Monoclinic SnGe5P6 from first principles

This crystal was derived from SiP (R-3m) by replacing 83.3% of the Si by Ge in an ordered pattern, then replacing Si by Sn.

We optimised the atoms and lattice with plane-wave r2SCAN+D3(BJ) in our DFT code, keeping the symmetry. For comparison we relaxed it with the hybrid HSE06+D3(BJ) (our DFT code) and rVV10 (our DFT code).

Computing times, on virtual CPUs of a shared AMD EPYC server
Method | k-points | One run
r2SCAN+D3(BJ) (our DFT code) | 6×6×4 | 2.2 min on 1 CPU
rVV10 (our DFT code) | 6×6×4 | 83 s on 1 CPU
rMS-RPBEl (VASP) | 6×6×4 | not given
HSE06+D3(BJ) (our DFT code) | 6×6×4 | 2 min on 6 CPUs
One run is the wall time to compute the 12-atom cell from scratch, at fixed geometry with those k-points, plus any analysis of its bands, orbitals and charges, which differs between methods.

The formation energy's elemental references include orthorhombic P. HSE06+D3(BJ) (our DFT code): In tests on layered crystals, this functional made a layer's own lattice about 1% too small, and put the layers about 3% too close. HSE06+D3(BJ) tends to make a metal's bands too wide and its moments too large, so a GGA is often nearer to measurement. The density of states is a broadened average over interpolated bands, and can be 20% or more from the value at the Fermi level itself.

The crystal is monoclinic (Cm). Its primitive cell in fractional coordinates:
a, b, c = 6.362, 6.362, 7.974 Å; α, β, γ = 105.4°, 97.63°, 60°
Ge 0.0002 0.9462 0.8383
Ge 0.3333 0.2762 0.828
Ge 0.6665 0.613 0.8383
Ge 0.6665 0.7193 0.1584
Ge 0.0002 0.0524 0.1584
Sn 0.3333 0.3894 0.1677
P 0.9742 0.7928 0.3021
P 0.3333 0.0752 0.3023
P 0.6925 0.4336 0.3021
P 0.6705 0.897 0.7017
P 0.9962 0.2342 0.7017
P 0.3333 0.5709 0.701

Property | Method and value
Formation energy (eV/atom) | r2SCAN+D3(BJ) gives 0.016, HSE06+D3(BJ) gives 0.029, rVV10 gives 0.022
Volume per atom (Å³) | r2SCAN+D3(BJ) gives 22.46, HSE06+D3(BJ) gives 21.34, rVV10 gives 23.47
Bulk modulus (GPa) | rVV10 gives 40
Density of states within 0.4 eV of E_F (states/eV per atom) | r2SCAN+D3(BJ) gives 0.05, HSE06+D3(BJ) gives 0.04, rVV10 gives 0.10

It has no band gap in r2SCAN+D3(BJ). It has none in HSE06+D3(BJ) either.

At 0 K, r2SCAN+D3(BJ) finds no imaginary vibration at the zone centre.